Relaxed structures: HfNBr

One point defect at a time was put into HfNBr: Br vacancy; N-on-Br antisite; Hf vacancy. The perfect cell has 24 atoms. Its lattice was held, and the atoms relaxed.

HfNBr (Pmmn), relaxed in PBE+D3(BJ):
{"group": "Pmmn", "origin": 2, "cell": {"a": 3.561, "b": 4.117, "c": 8.638}, "sites": [["Br", "2a", 0.25, 0.25, 0.3404], ["Hf", "2b", 0.25, 0.75, 0.9], ["N", "2a", 0.25, 0.25, 0.9636]]}

A neutral Br vacancy in HfNBr (Pmmn), 24-atom cell, spin-polarized, relaxed in PBE+D3(BJ):
{"group": "Fmm2", "cell": {"a": 8.233, "b": 14.242, "c": 17.275}, "sites": [["Br", "4a", 0, 0, 0.7041], ["Br", "8c", 0, 0.2425, 0.2042], ["Br", "16e", 0.2481, 0.1241, 0.0454], ["Hf", "8b", 0.25, 0.25, 0.4259], ["Hf", "8c", 0, 0.1256, 0.3263], ["Hf", "8c", 0, 0.1262, 0.8245], ["Hf", "8d", 0.2491, 0, 0.9241], ["N", "4a", 0, 0, 0.3927], ["N", "4a", 0, 0, 0.8915], ["N", "8c", 0, 0.2494, 0.3942], ["N", "16e", 0.2494, 0.1256, 0.8567]]}

A neutral N-on-Br antisite in HfNBr (Pmmn), 24-atom cell, spin-polarized, relaxed in PBE+D3(BJ):
{"group": "Fmm2", "cell": {"a": 8.233, "b": 14.242, "c": 17.275}, "sites": [["Br", "4a", 0, 0, 0.7022], ["Br", "8c", 0, 0.2466, 0.2024], ["Br", "16e", 0.2471, 0.1249, 0.0437], ["Hf", "8b", 0.25, 0.25, 0.4231], ["Hf", "8c", 0, 0.1229, 0.3223], ["Hf", "8c", 0, 0.1259, 0.8228], ["Hf", "8d", 0.2482, 0, 0.9237], ["N", "4a", 0, 0, 0.2449], ["N", "4a", 0, 0, 0.3955], ["N", "4a", 0, 0, 0.8906], ["N", "8c", 0, 0.2487, 0.8918], ["N", "16e", 0.2498, 0.1246, 0.3549]]}

A neutral Hf vacancy in HfNBr (Pmmn), 24-atom cell, spin-polarized, relaxed in PBE+D3(BJ):
{"group": "Fmm2", "cell": {"a": 8.233, "b": 14.242, "c": 17.275}, "sites": [["Br", "8b", 0.25, 0.25, 0.4549], ["Br", "8c", 0, 0.1246, 0.7984], ["Br", "8c", 0, 0.1263, 0.2927], ["Br", "8d", 0.2456, 0, 0.4542], ["Hf", "4a", 0, 0, 0.679], ["Hf", "8c", 0, 0.2468, 0.1779], ["Hf", "16e", 0.248, 0.1232, 0.0752], ["N", "8b", 0.25, 0.25, 0.1446], ["N", "8c", 0, 0.1255, 0.6094], ["N", "8c", 0, 0.1322, 0.1011], ["N", "8d", 0.2423, 0, 0.6394]]}
